Computed properties of TiWAl6 (Cmmm)

TiWAl6 was derived from NbWAl6 (Cmmm; itself made from NbAl3 by substitution) by replacing Nb by Ti.

The geometry is from PBEsol (our DFT code, 420 eV cutoff) under symmetry constraints. Values from PW91 (VASP) follow a separate relaxation.

Computing times, on virtual CPUs of a shared Intel Xeon (Granite Rapids) server
Method | k-points | One run
PBEsol (our DFT code) | 8×8×7 | 35 s on 1 CPU
PW91 (VASP) | 8×8×7 | not given
One run is the wall time to compute the 8-atom cell from scratch, at fixed geometry with those k-points, plus any analysis of its bands, orbitals and charges, which differs between methods.

The density of states is a broadened average over interpolated bands, and can be 20% or more from the value at the Fermi level itself.

The crystal is orthorhombic, Cmmm (No. 65), with a = 5.356 Å, b = 8.390 Å, c = 5.362 Å. Its sites are Al 2b (0, 1/2, 0), 8m (1/4, 1/4, 0.249), 2d (0, 0, 1/2); Ti 2a (0, 0, 0); W 2c (0, 1/2, 1/2).

Formation energy (eV/atom): PBEsol gives −0.298, PW91 gives −0.304
Volume per atom (Å³): PBEsol gives 15.06, PW91 gives 15.43
Bulk modulus (GPa): PBEsol gives 135
Density of states at E_F (states/eV per atom): PBEsol gives 0.24, PW91 gives 0.24
Shear modulus (GPa): PBEsol gives 106
Debye temperature from elasticity (K): PBEsol gives 587
Highest phonon at Γ (cm⁻¹): PBEsol gives 403

It has no band gap in PBEsol, and the states at the Fermi level are mainly Ti d, W d and Al p.

At 0 K, PBEsol finds no imaginary vibration in a supercell of 64 atoms.